Trigonal Cd5MgS5Se from first principles

Cd5MgS5Se was derived from Cd5HgS5Se (P31m; itself made from CdS by substitution) by replacing Hg by Mg.

We optimised the atoms and lattice with plane-wave r2SCAN in our DFT code, keeping the symmetry. We then ran PBEsol+D3(BJ) (GPAW) on the result. For comparison we relaxed it with PBEsol (our DFT code) and the machine-learned potential PET-OMat-S.

Computing times, on virtual CPUs of a shared Intel Xeon (Granite Rapids) server
Method | k-points | One run
r2SCAN (our DFT code) | 4×4×4 | 1.8 min on 2 CPUs
r2SCAN (VASP) | 4×4×4 | not given
PBEsol (our DFT code) | 4×4×4 | 73 s on 1 CPU
PBEsol+D3(BJ) (GPAW) | 4×4×4 | not given
rSCAN (VASP) | 4×4×4 | not given
PET-OMat-S | n/a | under 1 s on 1 CPU
One run is the wall time to compute the 12-atom cell from scratch, at fixed geometry with those k-points, plus any analysis of its bands, orbitals and charges, which differs between methods.

The formation energy's elemental references include the S8 molecule.

The crystal is trigonal (P31m). Its primitive cell in POSCAR format:
Cd5MgS5Se
1.0
7.2148 0 0
-3.6074 6.2482 0
0 0 6.7833
S Se Cd Mg
5 1 5 1
Direct
0 0.3273 0.3806
0.3333 0.6667 0.8778
0.3273 0 0.3806
0.6667 0.3333 0.8778
0.6727 0.6727 0.3806
0 0 0.8633
0 0.3402 0.0051
0.3333 0.6667 0.5013
0.3402 0 0.0051
0.6667 0.3333 0.5013
0.6598 0.6598 0.0051
0 0 0.4836

Mg has 3 S at 2.46 and 1 Se at 2.58 Å.

Property | r2SCAN | PBEsol | PET-OMat-S | PBEsol+D3(BJ)
Band gap (eV) | 1.84 | 1.29 | n/a | 1.22
Formation energy (eV/atom) | −0.949 | −0.754 | −0.764 | n/a
Volume per atom (Å³) | 25.48 | 24.88 | 26.23 | n/a
Bulk modulus (GPa) | 58 | 59 | 52 | n/a
Harmonic-mean electron mass (m_e) | 0.175 | 0.138 | n/a | 0.135
Harmonic-mean hole mass (m_e) | 0.47 | 0.38 | n/a | 0.38
Shear modulus (GPa) | 17 | 17 | 17 | n/a
Debye temperature from elasticity (K) | 222 | 220 | 224 | n/a

In r2SCAN the gap is direct; the valence edge is mainly S p and Se p; the conduction edge is mainly Cd s and S s.

At 0 K, PBEsol finds no imaginary vibration at the zone centre.